Relaxed structures: Ir3Ni

Films of Ir3Ni with (110) faces were cut to different thicknesses. Each has the bulk's composition, and bare surfaces. Indices refer to the conventional cell of the ordered crystal (Pmmm). On the cubic axes of the simpler crystal in which Ni and Ir aren't told apart, (110) is of the type {111}. The in-plane lattice was held at the bulk's, and all atoms relaxed.

Ir3Ni (Pmmm), relaxed in PBEsol:
{"group": "Pmmm", "cell": {"a": 2.685, "b": 3.724, "c": 5.291}, "sites": [["Ir", "1c", 0, 0, 0.5], ["Ir", "2t", 0.5, 0.5, 0.2435], ["Ni", "1a", 0, 0, 0]]}

The (110) surface of Ir3Ni (Pmmm), 4.4 Å film, relaxed in r2SCAN:
8
Lattice="5.3095 0 0 0 4.6075 0 0 0 15.1781" pbc="T T F"
Ir 1.284 0.719 6.548
Ir 4.025 0.719 6.548
Ni 0 2.988 6.509
Ir 2.655 3.025 6.546
Ir 2.655 1.466 8.632
Ir 1.284 3.772 8.63
Ir 4.025 3.772 8.63
Ni 0 1.503 8.669

The (110) surface of Ir3Ni (Pmmm), 4.4 Å film, relaxed in PBEsol:
8
Lattice="5.2912 0 0 0 4.5913 0 0 0 15.1781" pbc="T T F"
Ir 1.282 0.718 6.549
Ir 4.009 0.718 6.549
Ni 0 2.982 6.52
Ir 2.646 3.016 6.547
Ir 2.646 1.46 8.631
Ir 1.282 3.758 8.629
Ir 4.009 3.758 8.629
Ni 0 1.493 8.658

The (110) surface of Ir3Ni (Pmmm), 6.5 Å film, relaxed in r2SCAN:
12
Lattice="5.3095 0 0 0 4.6075 0 0 0 17.3561" pbc="T T F"
Ir 1.295 0.718 6.55
Ir 4.014 0.718 6.55
Ni 0 3.009 6.557
Ir 2.655 2.996 6.558
Ni 0 1.458 8.678
Ir 2.655 1.458 8.678
Ir 1.276 3.762 8.678
Ir 4.034 3.762 8.678
Ir 1.295 2.198 10.807
Ir 4.014 2.198 10.807
Ni 0 4.515 10.799
Ir 2.655 4.528 10.798

The (110) surface of Ir3Ni (Pmmm), 6.5 Å film, relaxed in PBEsol:
12
Lattice="5.2912 0 0 0 4.5913 0 0 0 17.3561" pbc="T T F"
Ir 1.291 0.712 6.555
Ir 4 0.712 6.555
Ni 0 2.994 6.562
Ir 2.646 2.988 6.563
Ni 0 1.453 8.678
Ir 2.646 1.453 8.678
Ir 1.274 3.749 8.678
Ir 4.017 3.749 8.678
Ir 1.291 2.194 10.801
Ir 4 2.194 10.801
Ni 0 4.503 10.794
Ir 2.646 4.51 10.793

The (110) surface of Ir3Ni (Pmmm), 8.7 Å film, relaxed in r2SCAN:
16
Lattice="5.3095 0 0 0 4.6075 0 0 0 19.5342" pbc="T T F"
Ir 1.285 0.732 6.531
Ir 4.024 0.732 6.531
Ni 0 3.024 6.542
Ir 2.655 3.032 6.569
Ni 0 1.477 8.693
Ir 2.655 1.453 8.663
Ir 1.285 3.769 8.695
Ir 4.025 3.769 8.695
Ir 1.285 2.181 10.839
Ir 4.025 2.181 10.839
Ni 0 4.472 10.841
Ir 2.655 4.496 10.871
Ir 1.285 0.61 13.003
Ir 4.024 0.61 13.003
Ni 0 2.925 12.992
Ir 2.655 2.917 12.966

The (110) surface of Ir3Ni (Pmmm), 8.7 Å film, relaxed in PBEsol:
16
Lattice="5.2912 0 0 0 4.5913 0 0 0 19.5342" pbc="T T F"
Ir 1.283 0.725 6.541
Ir 4.008 0.725 6.541
Ni 0 3.008 6.553
Ir 2.646 3.02 6.577
Ir 2.646 1.448 8.669
Ni 0 1.469 8.695
Ir 1.282 3.754 8.696
Ir 4.009 3.754 8.696
Ir 1.282 2.174 10.838
Ir 4.009 2.174 10.838
Ni 0 4.459 10.839
Ir 2.646 4.48 10.865
Ir 1.283 0.612 12.993
Ir 4.008 0.612 12.993
Ni 0 2.92 12.981
Ir 2.646 2.908 12.958
